Relaxed structures: ThMnSe3

The amount of P in ThMnSe3 was varied, by putting it in place of one Se atom (5-fold site) in cells of 30, 20 and 10 atoms. In each cell the atoms and the lattice relaxed.

ThMnSe3 (Cmcm), spin-polarized, not the ground state, relaxed in PBEsol:
{"group": "Cmcm", "cell": {"a": 3.989, "b": 12.299, "c": 9.261}, "sites": [["Mn", "4a", 0, 0, 0], ["Se", "4c", 0, 0.0791, 0.75], ["Se", "8f", 0, 0.3585, 0.5553], ["Th", "4c", 0, 0.2466, 0.25]]}

ThMnSe3 (Cmcm), spin-polarized, not the ground state, relaxed in r2SCAN:
{"group": "Cmcm", "cell": {"a": 4.054, "b": 12.797, "c": 9.35}, "sites": [["Mn", "4a", 0, 0, 0], ["Se", "4c", 0, 0.0828, 0.75], ["Se", "8f", 0, 0.3564, 0.559], ["Th", "4c", 0, 0.2505, 0.25]]}

P substituting for Se (5-fold site) in ThMnSe3 (Cmcm), 5.56% P, spin-polarized, not the ground state, relaxed in PBEsol:
30
Lattice="5.9738 -6.0111 -0.0078 -5.9738 -6.0111 -0.0078 0 -0.0113 -9.2302" pbc="T T T"
Mn -1.974 -6.019 -9.221
Mn 5.956 -6.019 -9.221
Se -3.983 -7.697 -8.773
Se -0.005 -7.716 -8.76
Se 3.988 -7.716 -8.76
Se -0.009 -11.116 -6.907
Th 1.991 -8.957 -6.939
Th -2.03 -8.891 -6.867
Se -1.982 -5.105 -6.899
Se 1.991 -5.074 -6.93
Th 0.039 -2.88 -6.859
P -3.983 -7.684 -5.097
Se 0.019 -7.706 -5.104
Se 3.964 -7.706 -5.104
Mn -5.766 -6.131 -4.656
Mn -2.199 -6.131 -4.656
Mn 1.991 -6.004 -4.616
Se -0.019 -4.355 -4.146
Se 4.002 -4.355 -4.146
Se -3.983 -4.337 -4.142
Th 1.991 -3.03 -2.397
Th -0.003 -9.122 -2.328
Se 1.991 -6.962 -2.307
Se -1.972 -6.903 -2.335
Th -1.989 -3.111 -2.32
Se -0.019 -0.891 -2.327
Se -3.983 -4.329 -0.496
Se 0.016 -4.289 -0.485
Se 3.967 -4.289 -0.485
Mn 1.991 -5.987 -0.015

P substituting for Se (5-fold site) in ThMnSe3 (Cmcm), 8.33% P, spin-polarized, not the ground state, relaxed in PBEsol:
20
Lattice="-1.9849 5.9504 0.0155 7.9511 0.0038 -0.0009 -3.9745 -0.0242 -9.2354" pbc="T T T"
Mn 0.002 0 -9.222
Mn 3.97 -0.007 -9.222
Se -3.984 4.262 -8.778
Se 0.013 4.259 -8.746
Se -0.024 0.887 -6.895
Se 4.009 0.891 -6.898
Th -2.007 3.119 -6.879
Th 2.014 3.075 -6.841
Se 0.003 4.278 -5.067
P 3.979 4.289 -5.065
Mn -2.166 5.833 -4.629
Mn 2.166 5.832 -4.63
Se 1.998 1.587 -4.161
Se -1.992 1.667 -4.153
Th 3.965 2.924 -2.38
Th 0.014 2.845 -2.326
Se -1.976 5.065 -2.308
Se 1.976 5.067 -2.303
Se 2.001 1.704 -0.47
Se 5.957 1.701 -0.47

P substituting for Se (5-fold site) in ThMnSe3 (Cmcm), 16.7% P, spin-polarized, not the ground state, relaxed in PBEsol:
10
Lattice="-3.9249 0 0 -1.9624 5.5778 0.0073 0 -0.0072 -9.4042" pbc="T T T"
Mn -3.925 0.018 -9.384
Se -3.925 3.98 -9.015
Se -3.925 0.781 -6.998
Th -1.962 3.092 -6.928
P -3.925 4.105 -5.063
Mn -1.962 5.421 -4.721
Se -1.962 1.443 -4.349
Th -3.925 2.58 -2.447
Se -1.962 4.809 -2.373
Se -1.962 1.622 -0.41

P substituting for Se (5-fold site) in ThMnSe3 (Cmcm), 16.7% P, spin-polarized, not the ground state, relaxed in r2SCAN (doubtful):
10
Lattice="-4.0096 0 0 -2.0048 6.1885 0.0157 0 -0.0221 -9.3588" pbc="T T T"
Mn -4.01 0.023 -9.337
Se -4.01 4.44 -8.823
Se -4.01 0.98 -6.987
Th -2.005 3.18 -6.938
P -4.01 4.398 -5.132
Mn -2.005 5.974 -4.719
Se -2.005 1.707 -4.2
Th -4.01 3.082 -2.403
Se -2.005 5.238 -2.32
Se -2.005 1.801 -0.536
